Relaxed structures: TaMnPt2

In TaMnPt2, every Pt atom was replaced by Ni or Pd. Each began in the structure of TaMnPt2, and the atoms and the lattice relaxed within its symmetry.

TaMnPt2 (I4/mmm), spin-polarized, relaxed in BEEF-vdW (VASP):
{"group": "I4/mmm", "cell": {"a": 3.936, "c": 7.983}, "sites": [["Mn", "2b", 0, 0, 0.5], ["Pt", "4d", 0, 0.5, 0.25], ["Ta", "2a", 0, 0, 0]]}

TaMnPt2 (I4/mmm), spin-polarized, relaxed in LDA (GPAW):
{"group": "I4/mmm", "cell": {"a": 3.813, "c": 7.855}, "sites": [["Mn", "2b", 0, 0, 0.5], ["Pt", "4d", 0, 0.5, 0.25], ["Ta", "2a", 0, 0, 0]]}

TaMnNi2 (I4/mmm), spin-polarized, relaxed in BEEF-vdW (VASP):
{"group": "I4/mmm", "cell": {"a": 3.681, "c": 7.612}, "sites": [["Mn", "2b", 0, 0, 0.5], ["Ni", "4d", 0, 0.5, 0.25], ["Ta", "2a", 0, 0, 0]]}

TaMnPd2 (I4/mmm), spin-polarized, not the ground state, relaxed in BEEF-vdW (VASP):
{"group": "I4/mmm", "cell": {"a": 3.905, "c": 8.072}, "sites": [["Mn", "2b", 0, 0, 0.5], ["Pd", "4d", 0, 0.5, 0.25], ["Ta", "2a", 0, 0, 0]]}

TaMnPd2 (I4/mmm), spin-polarized, not the ground state, relaxed in LDA (GPAW):
{"group": "I4/mmm", "cell": {"a": 3.775, "c": 7.876}, "sites": [["Mn", "2b", 0, 0, 0.5], ["Pd", "4d", 0, 0.5, 0.25], ["Ta", "2a", 0, 0, 0]]}

TaMnNi2 (I4/mmm), held on the lattice of TaMnPt2, spin-polarized, relaxed in PBEsol (VASP):
{"group": "I4/mmm", "cell": {"a": 3.861, "c": 7.888}, "sites": [["Mn", "2b", 0, 0, 0.5], ["Ni", "4d", 0, 0.5, 0.25], ["Ta", "2a", 0, 0, 0]]}

TaMnNi2 (I4/mmm), held on the lattice of TaMnPt2, spin-polarized, relaxed in BEEF-vdW (VASP):
{"group": "I4/mmm", "cell": {"a": 3.936, "c": 7.983}, "sites": [["Mn", "2b", 0, 0, 0.5], ["Ni", "4d", 0, 0.5, 0.25], ["Ta", "2a", 0, 0, 0]]}
